Magnetic moments of Gd2ZnTiO6 (P21/c)

The starting structure is Materials Project mp-1105276.

VASP relaxed the atoms and the lattice in PBE+U, with PBE PAW potentials (O, Ti_pv, Zn, Gd), a 520 eV cutoff, Gaussian smearing of 0.05 eV, U = 6 eV on Gd f and 5×4×3 k-points along the computed cell's own vectors. The spins are collinear and spin–orbit coupling is left out, so no moment has an orbital part. An atom's moment is the part within a sphere round it, so the atoms' moments needn't add up to the cell's. In a test, a search of spin orders like the one below ended with antiparallel spins for three in four known antiferromagnets, and with parallel ones for seven in eight ferromagnets.

Computing times, on virtual CPUs of a shared server
Method | k-points | Work | Runs | Total CPU time
PBE+U (VASP) | 5×4×3 | 1 cell of 20 atoms, relaxed | 4 | 5.4 h
A total includes any relaxation, mostly from another method's geometry, and further runs for band edges, spin states, other properties or references, whose cells and meshes can differ.

The PBE+U formation energy is against the pure elements, each relaxed by the same method. It includes the fitted corrections of Wang et al. (2021) that the Materials Project uses: −0.687 eV for each O. In a test on known compounds, such values lay typically 0.05 eV per atom from measured enthalpies, and over 0.18 in one case of ten. It doesn't show whether the crystal is stable against other compounds.

The crystal is monoclinic (P21/c). Its 20-atom cell in extended XYZ format, in Å:
20
Lattice="5.4047 0 -0.0028 0 5.7261 0 -5.3313 0 7.7775" pbc="T T T"
O -4.233 4.665 7.359
O -1.568 3.924 3.47
O 4.307 1.061 0.416
O 1.641 1.802 4.305
O -3.618 1.673 7.301
O -0.953 1.19 3.412
O 3.692 4.053 0.474
O 1.026 4.536 4.363
O 2.115 0.235 1.874
O -0.551 2.628 5.763
O -2.042 5.491 5.901
O 0.624 3.098 2.012
Ti 2.702 0 -0.001
Ti 0.037 2.863 3.887
Zn 0 2.863 0
Zn -2.666 0 3.889
Gd 2.82 2.476 1.958
Gd 0.155 0.387 5.846
Gd -2.747 3.25 5.817
Gd -0.081 5.339 1.928

Spin moments in μB, in the same order of atoms:
PBE+U: −0.02 −0.02 −0.02 −0.02 −0.02 −0.02 −0.02 −0.02 −0.02 −0.02 −0.02 −0.02 0.00 0.00 0.00 0.00 6.84 6.84 6.84 6.84

Property | Method and value
Net spin moment of the 20-atom cell | PBE+U gives 28.00 μB
Formation energy | PBE+U gives −3.360 eV/atom
Volume | PBE+U gives 12.03 Å³ per atom

In PBE+U the state given has parallel spins, and a gap at the computed k-points. Its spins started with sizes of 0.6 μB on Ti and 7 μB on Gd. The crystal was first relaxed from a start with parallel spins, and two other patterns of signs were then tried at that geometry. The first state is the one given. The nearest other had antiparallel spins that cancel, and lay within 1 meV per atom of Gd of it, above or below. So small a difference leaves the true order open. The relaxation kept the symmetry of the atoms and their starting spins. Any distortions of under 0.02 Å were then averaged out.